Relaxed structures: Mg12FePd11In4

A second Fe atom was put on Pd sites at different distances from the first, in Fe-doped Mg3Pd3In. All runs used one cell of 28 atoms, in which the atoms and the lattice relaxed.

Mg12FePd11In4 (C2/m), spin-polarized, relaxed in r2SCAN:
{"group": "C2/m", "cell": {"a": 15.544, "b": 8.951, "c": 8.869, "beta": 124.44}, "sites": [["Fe", "2d", 0, 0.5, 0.5], ["In", "4i", 0.1248, 0, 0.8753], ["In", "4i", 0.1256, 0.5, 0.3814], ["Mg", "4i", 0.1244, 0, 0.3732], ["Mg", "4i", 0.1274, 0.5, 0.8761], ["Mg", "8j", 0.124, 0.2511, 0.1247], ["Mg", "8j", 0.126, 0.2455, 0.6261], ["Pd", "2a", 0, 0, 0], ["Pd", "4e", 0.25, 0.25, 0], ["Pd", "4f", 0.25, 0.25, 0.5], ["Pd", "4i", 0.2491, 0.5, 0.2511], ["Pd", "8j", 0.0012, 0.2523, 0.7486]]}

Mg12FePd11In4 (C2/m), spin-polarized, relaxed in PBEsol:
{"group": "C2/m", "cell": {"a": 15.468, "b": 8.855, "c": 8.801, "beta": 124.23}, "sites": [["Fe", "2d", 0, 0.5, 0.5], ["In", "4i", 0.1247, 0.5, 0.3842], ["In", "4i", 0.1252, 0, 0.8741], ["Mg", "4i", 0.1243, 0, 0.3752], ["Mg", "4i", 0.126, 0.5, 0.871], ["Mg", "8j", 0.1245, 0.2517, 0.1253], ["Mg", "8j", 0.1247, 0.2523, 0.6249], ["Pd", "2a", 0, 0, 0], ["Pd", "4e", 0.25, 0.25, 0], ["Pd", "4f", 0.25, 0.25, 0.5], ["Pd", "4i", 0.249, 0.5, 0.2517], ["Pd", "8j", 0.0009, 0.2502, 0.7506]]}

Mg6FePd5In2 (P1), close pair, spin-polarized, relaxed in r2SCAN:
28
Lattice="-4.3882 -2.6707 -7.2836 -4.535 2.6205 7.3918 0.1158 5.1342 -7.2819" pbc="T T T"
In -4.32 2.457 -11.821
Mg -2.132 3.81 -8.212
Mg -4.36 -0.106 -8.147
Mg -6.577 3.785 -8.125
Pd -4.331 5.068 -7.204
In -4.368 2.447 -6.261
Pd -2.162 3.863 -5.452
Pd -6.592 3.8 -5.393
Fe -4.178 -0.157 -5.277
Mg -6.599 1.214 -4.49
Mg -2.121 1.335 -4.538
Mg -4.405 5.15 -4.477
Fe -2.384 -1.193 -3.8
Pd -8.835 2.514 -3.515
Mg -2.172 3.863 -2.691
Mg -4.466 0.004 -2.632
Mg -6.645 3.858 -2.649
Pd -6.706 1.239 -1.764
Pd -2.198 1.284 -1.77
Pd -4.421 5.137 -1.732
In -4.445 2.547 -0.842
Pd -2.214 3.863 0.049
Pd -6.662 3.862 0.086
Mg -6.636 1.257 0.947
Mg -2.21 1.298 0.965
Mg -4.442 5.175 1.008
Pd -2.285 1.315 3.708
In -4.568 2.565 4.576

Mg6FePd5In2 (P1), close pair, spin-polarized, relaxed in PBEsol:
28
Lattice="-4.3446 -2.6592 -7.2337 -4.5114 2.6034 7.3561 0.1306 5.0925 -7.2344" pbc="T T T"
In -4.261 2.438 -11.74
Mg -2.108 3.771 -8.182
Mg -4.313 -0.124 -8.064
Mg -6.508 3.755 -8.062
Pd -4.279 5.016 -7.141
In -4.323 2.401 -6.202
Pd -2.138 3.835 -5.417
Pd -6.528 3.767 -5.346
Fe -4.118 -0.17 -5.226
Mg -6.517 1.194 -4.456
Mg -2.101 1.313 -4.506
Mg -4.376 5.125 -4.434
Fe -2.376 -1.175 -3.786
Pd -8.754 2.486 -3.473
Mg -2.142 3.831 -2.676
Mg -4.42 -0.004 -2.622
Mg -6.592 3.847 -2.624
Pd -2.179 1.272 -1.757
Pd -6.661 1.223 -1.749
Pd -4.373 5.089 -1.703
In -4.416 2.511 -0.828
Pd -2.205 3.838 0.047
Pd -6.609 3.829 0.101
Mg -6.592 1.25 0.966
Mg -2.172 1.295 0.968
Mg -4.411 5.14 1.02
Pd -2.273 1.311 3.69
In -4.559 2.536 4.546

Mg6FePd5In2 (C2/m), middle pair, spin-polarized, relaxed in r2SCAN:
{"group": "C2/m", "cell": {"a": 15.451, "b": 8.953, "c": 9.098, "beta": 125.98}, "sites": [["Fe", "4e", 0.25, 0.25, 0], ["In", "4i", 0.1244, 0, 0.375], ["In", "4i", 0.1303, 0.5, 0.8748], ["Mg", "4i", 0.1225, 0, 0.8707], ["Mg", "4i", 0.123, 0.5, 0.3717], ["Mg", "8j", 0.1243, 0.249, 0.6201], ["Mg", "8j", 0.1247, 0.2493, 0.1284], ["Pd", "2a", 0, 0, 0], ["Pd", "2d", 0, 0.5, 0.5], ["Pd", "4f", 0.25, 0.25, 0.5], ["Pd", "4i", 0.2498, 0.5, 0.2504], ["Pd", "8j", 0.0041, 0.2506, 0.7546]]}

Mg6FePd5In2 (C2/m), middle pair, spin-polarized, relaxed in PBEsol:
{"group": "C2/m", "cell": {"a": 15.371, "b": 8.867, "c": 8.955, "beta": 125.61}, "sites": [["Fe", "4f", 0.25, 0.25, 0.5], ["In", "4i", 0.124, 0.5, 0.8748], ["In", "4i", 0.1324, 0, 0.3755], ["Mg", "4i", 0.1234, 0, 0.8721], ["Mg", "4i", 0.1244, 0.5, 0.3739], ["Mg", "8j", 0.1258, 0.2501, 0.1261], ["Mg", "8j", 0.1267, 0.2524, 0.6256], ["Pd", "2a", 0, 0, 0], ["Pd", "2d", 0, 0.5, 0.5], ["Pd", "4e", 0.25, 0.25, 0], ["Pd", "4i", 0.2498, 0, 0.7502], ["Pd", "8j", 0.0019, 0.2486, 0.2521]]}

Mg6FePd5In2 (C2/m), far pair, spin-polarized, relaxed in r2SCAN:
{"group": "C2/m", "cell": {"a": 15.635, "b": 8.909, "c": 8.757, "beta": 123.39}, "sites": [["Fe", "4i", 0.1245, 0.5, 0.3771], ["In", "2a", 0, 0, 0], ["In", "2d", 0, 0.5, 0.5], ["In", "4i", 0.249, 0, 0.7431], ["Mg", "2b", 0, 0.5, 0], ["Mg", "2c", 0, 0, 0.5], ["Mg", "4e", 0.25, 0.25, 0], ["Mg", "4f", 0.25, 0.25, 0.5], ["Mg", "4i", 0.246, 0, 0.247], ["Mg", "8j", 0.0027, 0.2476, 0.7521], ["Pd", "4i", 0.1257, 0, 0.8737], ["Pd", "8j", 0.1236, 0.253, 0.1272], ["Pd", "8j", 0.1261, 0.2533, 0.6224]]}

Mg6FePd5In2 (C2/m), far pair, spin-polarized, relaxed in PBEsol:
{"group": "C2/m", "cell": {"a": 15.577, "b": 8.771, "c": 8.654, "beta": 123.02}, "sites": [["Fe", "4i", 0.1243, 0.5, 0.3763], ["In", "2a", 0, 0, 0], ["In", "2d", 0, 0.5, 0.5], ["In", "4i", 0.2494, 0, 0.7383], ["Mg", "2b", 0, 0.5, 0], ["Mg", "2c", 0, 0, 0.5], ["Mg", "4e", 0.25, 0.25, 0], ["Mg", "4f", 0.25, 0.25, 0.5], ["Mg", "4i", 0.2469, 0, 0.2532], ["Mg", "8j", 0.0016, 0.2549, 0.7508], ["Pd", "4i", 0.1259, 0, 0.8736], ["Pd", "8j", 0.124, 0.2515, 0.126], ["Pd", "8j", 0.126, 0.2519, 0.6239]]}
